Ca3CoO6 (Fm-3m)

This crystal was derived from Ba3IrO6 (Fm-3m) by replacing Ba by Ca, then replacing Ir by Co.

How was it computed?
The geometry is from r2SCAN (VASP, 520 eV cutoff) under symmetry constraints. Values from PBEsol (VASP) follow a separate relaxation.

Computing times, on virtual CPUs of a shared Intel Xeon server
Method | k-points | One run
r2SCAN (VASP) | 6×6×6 | 3.9 min on 8 CPUs
PBEsol (VASP) | 6×6×6 | 3 min on 1 CPU
SCAN (VASP) | 6×6×6 | 3.6 min on 12 CPUs
One run is the wall time to compute the 10-atom cell from scratch, at fixed geometry with those k-points, plus any analysis of its bands, orbitals and charges, which differs between methods.

A machine-learned potential finds that this structure, once disturbed, distorts and gains at least 113 meV per atom. r2SCAN often misses the gap of magnetic compounds like this one. Optical values are for the mean permittivity over polarisations, from direct transitions, broadened by 0.1 eV or more, and lack excitons, local fields and phonons. They have a k-mesh of their own (12×12×12), which can leave them a few per cent off. Free electrons have Gaussian fillings of 0.2 eV here, and an assumed damping of 0.1 eV. In tests on transparent crystals, the index at 589 nm was typically 11% too high in PBEsol and 6% too high in r2SCAN. In tests on known metals, the reflectance of orange or red light was typically 5 points off, but up to 30 in coloured ones such as copper and gold. Where d or f shells are partly filled, semilocal DFT can put their empty levels several eV too low, or make an insulator a metal, and the spectrum is then far off. Bulk Ca3CoO6 was computed with parallel spins. At its relaxed geometry under PBEsol, one antiparallel start ends about 110 meV per magnetic atom higher, and no other order was tried.

Where are the atoms?
The crystal is cubic (Fm-3m). Its primitive cell in extended XYZ format, in Å:
10
Lattice="0 3.9582 3.9582 3.9582 0 3.9582 3.9582 3.9582 0" pbc="T T T"
O 2.158 3.958 3.958
O 5.759 3.958 3.958
O 3.958 2.158 3.958
O 3.958 5.759 3.958
O 3.958 3.958 2.158
O 3.958 3.958 5.759
Ca 0 0 0
Ca 1.979 1.979 1.979
Ca 5.937 5.937 5.937
Co 3.958 3.958 3.958

What does the calculation predict?
Property | Method and value
Formation energy (eV/atom) | r2SCAN gives −2.073, PBEsol gives −1.962
Spin moment per atom (μB) | r2SCAN gives 0.30, PBEsol gives 0.30
Volume per atom (Å³) | r2SCAN gives 12.40, PBEsol gives 12.21
Reflectance at 589 nm (%) | r2SCAN gives 8.6, PBEsol gives 10.4

It has no band gap in r2SCAN. The hybrid HSE06 in the program VASP has no result, as it failed a test of convergence. PBEsol+DMFT in the program w2dynamics has no result, as its moments came out too far above those with which the cell was relaxed.

What is known of its stability?
At 0 K, the machine-learned potential MACE-MPA-0 finds it unstable, with imaginary vibration at the zone centre (down to 200i cm⁻¹).